Relaxed structures: CuSn4

Biaxial strain was applied to CuSn4 in the (001) plane. Positive strain is tensile. The atoms and the rest of the lattice relaxed, so that the only stress is the imposed one.

CuSn4 (Ccce), -2% biaxial strain in the (001) plane, relaxed in PBE (GPAW):
{"group": "Ccce", "origin": 2, "cell": {"a": 6.322, "b": 11.662, "c": 6.511}, "sites": [["Cu", "4b", 0, 0.25, 0.75], ["Sn", "16i", 0.1695, 0.1231, 0.0744]]}

CuSn4 (Ccce), -1% biaxial strain in the (001) plane, relaxed in PBE (GPAW):
{"group": "Ccce", "origin": 2, "cell": {"a": 6.386, "b": 11.781, "c": 6.435}, "sites": [["Cu", "4b", 0, 0.25, 0.75], ["Sn", "16i", 0.1718, 0.1227, 0.0736]]}

CuSn4 (Ccce), +1% biaxial strain in the (001) plane, relaxed in PBE (GPAW):
{"group": "Ccce", "origin": 2, "cell": {"a": 6.515, "b": 12.019, "c": 6.342}, "sites": [["Cu", "4b", 0, 0.25, 0.75], ["Sn", "16i", 0.1752, 0.1228, 0.0729]]}

CuSn4 (Ccce), +2% biaxial strain in the (001) plane, relaxed in PBE (GPAW):
{"group": "Ccce", "origin": 2, "cell": {"a": 6.58, "b": 12.138, "c": 6.279}, "sites": [["Cu", "4b", 0, 0.25, 0.75], ["Sn", "16i", 0.177, 0.1226, 0.0722]]}

CuSn4 (Ccce), +2% biaxial strain in the (001) plane, other dimensions held, relaxed in PBE (GPAW):
{"group": "Ccce", "origin": 2, "cell": {"a": 6.58, "b": 12.138, "c": 6.385}, "sites": [["Cu", "4b", 0, 0.25, 0.75], ["Sn", "16i", 0.1764, 0.1235, 0.0727]]}
